Relaxed structures: Y2Ni2BiSb

Films of Y2Ni2BiSb with (11-20) faces were cut to different thicknesses. Each has the bulk's composition, and bare surfaces. Indices refer to the conventional cell of the ordered crystal (R3m). On the cubic axes of the simpler crystal in which Sb and Bi aren't told apart, (11-20) is of the type {110}. The in-plane lattice was held at the bulk's, and all atoms relaxed.

The (11-20) surface of Y2Ni2BiSb (R3m), 4.5 Å film, relaxed in PBEsol (VASP):
12
Lattice="7.7561 0 0 -2.5817 7.308 0 0 0 15.2374" pbc="T T F"
Bi -1.263 3.652 6.34
Sb 1.337 7.264 6.507
Y 1.315 1.792 6.576
Y 3.892 5.493 6.59
Ni 6.377 0.94 6.696
Ni 1.281 4.611 6.722
Ni 2.572 0.958 8.515
Ni 5.086 4.594 8.541
Y 5.183 1.839 8.647
Sb 2.628 3.61 8.73
Y 0.024 5.446 8.661
Bi -2.554 7.306 8.898

The (11-20) surface of Y2Ni2BiSb (R3m), 6.7 Å film, relaxed in PBEsol (VASP):
18
Lattice="7.7561 0 0 -2.5817 7.308 0 0 0 17.4748" pbc="T T F"
Bi -1.27 3.648 6.273
Sb 1.322 7.283 6.439
Y 1.335 1.819 6.512
Y 3.861 5.476 6.509
Ni 6.406 0.914 6.652
Ni 1.316 4.588 6.713
Ni 2.56 0.983 8.737
Y 5.185 1.838 8.737
Sb 2.62 3.629 8.737
Ni 5.054 4.599 8.737
Y 0.008 5.455 8.737
Bi -2.552 7.292 8.737
Ni 6.406 0.914 10.822
Ni 1.316 4.588 10.762
Y 1.335 1.819 10.963
Y 3.861 5.476 10.966
Sb 1.322 7.283 11.036
Bi -1.27 3.648 11.202

The (11-20) surface of Y2Ni2BiSb (R3m), 8.9 Å film, relaxed in PBEsol (VASP):
24
Lattice="7.7561 0 0 -2.5817 7.308 0 0 0 19.7122" pbc="T T F"
Bi -1.272 3.652 6.3
Sb 1.314 7.286 6.446
Y 3.86 5.477 6.536
Y 1.333 1.819 6.551
Ni 6.398 0.918 6.663
Ni 1.306 4.595 6.726
Ni 2.597 0.955 8.731
Y 5.168 1.82 8.706
Sb 2.614 3.64 8.735
Ni 5.098 4.57 8.694
Y 0.025 5.477 8.72
Bi -2.565 7.292 8.734
Ni 6.388 0.916 11.018
Y 1.316 1.823 10.992
Bi -1.274 3.638 10.978
Ni 1.306 4.609 10.981
Y 3.877 5.474 11.006
Sb 1.324 7.294 10.977
Ni 2.597 0.941 12.986
Ni 5.107 4.572 13.05
Y 5.15 1.823 13.176
Y 0.043 5.473 13.161
Sb 2.605 3.632 13.266
Bi -2.563 7.306 13.413
